Relaxed structures: AuCuIn

Films of AuCuIn were cut with (100) or (110) faces. Each has the bulk's composition, and bare surfaces. The in-plane lattice was held at the bulk's, and all atoms relaxed.

AuCuIn (I4mm), relaxed in optB88-vdW (SIESTA):
{"group": "I4mm", "cell": {"a": 3.469, "c": 8.936}, "sites": [["Au", "2a", 0, 0, 0.6515], ["Cu", "2a", 0, 0, 0.0036], ["In", "2a", 0, 0, 0.3328]]}

The (100) surface of AuCuIn (I4mm), 8.5 Å film, relaxed in r2SCAN (VASP):
15
Lattice="8.5408 0 0 0 3.4636 0 0 0 19.8235" pbc="T T F"
In 7.1 1.732 6.362
Au 1.315 1.732 6.595
Cu 4.236 1.732 6.766
Au 5.67 0 8.138
In 2.829 0 8.178
Cu 8.516 0 8.236
Au 1.361 1.732 9.912
Cu 4.286 1.732 9.912
In 7.103 1.732 9.912
In 2.829 0 11.646
Cu 8.516 0 11.588
Au 5.67 0 11.686
Cu 4.236 1.732 13.057
Au 1.315 1.732 13.228
In 7.1 1.732 13.462

The (100) surface of AuCuIn (I4mm), 8.5 Å film, relaxed in PBEsol (GPAW):
15
Lattice="8.5861 0 0 0 3.4152 0 0 0 19.8235" pbc="T T F"
In 7.135 1.708 6.412
Au 1.299 1.708 6.638
Cu 4.274 1.708 6.779
In 2.852 0 8.183
Au 5.692 0 8.183
Cu 8.559 0 8.257
Au 1.378 1.708 9.912
Cu 4.302 1.708 9.912
In 7.159 1.708 9.912
In 2.852 0 11.641
Au 5.692 0 11.64
Cu 8.559 0 11.566
Cu 4.274 1.708 13.045
Au 1.299 1.708 13.185
In 7.135 1.708 13.411

The (100) surface of AuCuIn (I4mm), 8.5 Å film, relaxed in optB88-vdW (SIESTA):
15
Lattice="8.9302 0 0 0 3.4697 0 0 0 19.8235" pbc="T T F"
In 7.329 1.735 6.075
Au 1.168 1.735 6.649
Cu 4.604 1.735 6.808
In 2.978 0 8.085
Au 5.982 0 8.219
Cu 8.883 0 8.26
Au 1.479 1.735 9.912
Cu 4.489 1.735 9.912
In 7.508 1.735 9.912
Au 5.982 0 11.605
Cu 8.883 0 11.564
In 2.978 0 11.738
Cu 4.604 1.735 13.015
Au 1.168 1.735 13.174
In 7.329 1.735 13.748

The (110) surface of AuCuIn (I4mm), 9.6 Å film, relaxed in r2SCAN (VASP):
12
Lattice="4.8983 0 0 -2.4492 4.2704 0 0 0 20.2374" pbc="T T F"
In 2.449 2.804 6.209
Au 0 1.337 6.392
Cu 0 4.267 6.522
Au 2.449 1.376 8.921
In 0 2.843 8.851
Cu 2.449 4.248 8.872
Au 0 1.376 11.317
In 2.449 2.843 11.387
Cu 0 4.248 11.366
Cu 2.449 4.267 13.715
Au 2.449 1.337 13.845
In 0 2.804 14.028

The (110) surface of AuCuIn (I4mm), 9.6 Å film, relaxed in PBEsol (GPAW):
12
Lattice="4.8298 0 0 -2.4149 4.2931 0 0 0 20.2374" pbc="T T F"
In 2.415 2.829 6.273
Au 0 1.343 6.464
Cu 0 4.276 6.575
Au 2.415 1.378 8.927
In 0 2.87 8.888
Cu 2.415 4.269 8.882
Au 0 1.378 11.31
In 2.415 2.87 11.35
Cu 0 4.269 11.355
Cu 2.415 4.276 13.662
Au 2.415 1.343 13.773
In 0 2.829 13.965

The (110) surface of AuCuIn (I4mm), 9.6 Å film, relaxed in optB88-vdW (SIESTA):
12
Lattice="4.9069 0 0 -2.4534 4.4651 0 0 0 20.2374" pbc="T T F"
In 2.453 2.92 6.134
Au 0 1.335 6.476
Cu 2.453 0.026 6.56
In 0 3.008 8.847
Au 2.453 1.437 8.928
Cu 2.453 4.453 8.877
Au 0 1.437 11.31
In 2.453 3.008 11.39
Cu 0 4.453 11.36
Cu 0 0.026 13.678
Au 2.453 1.335 13.761
In 0 2.92 14.103
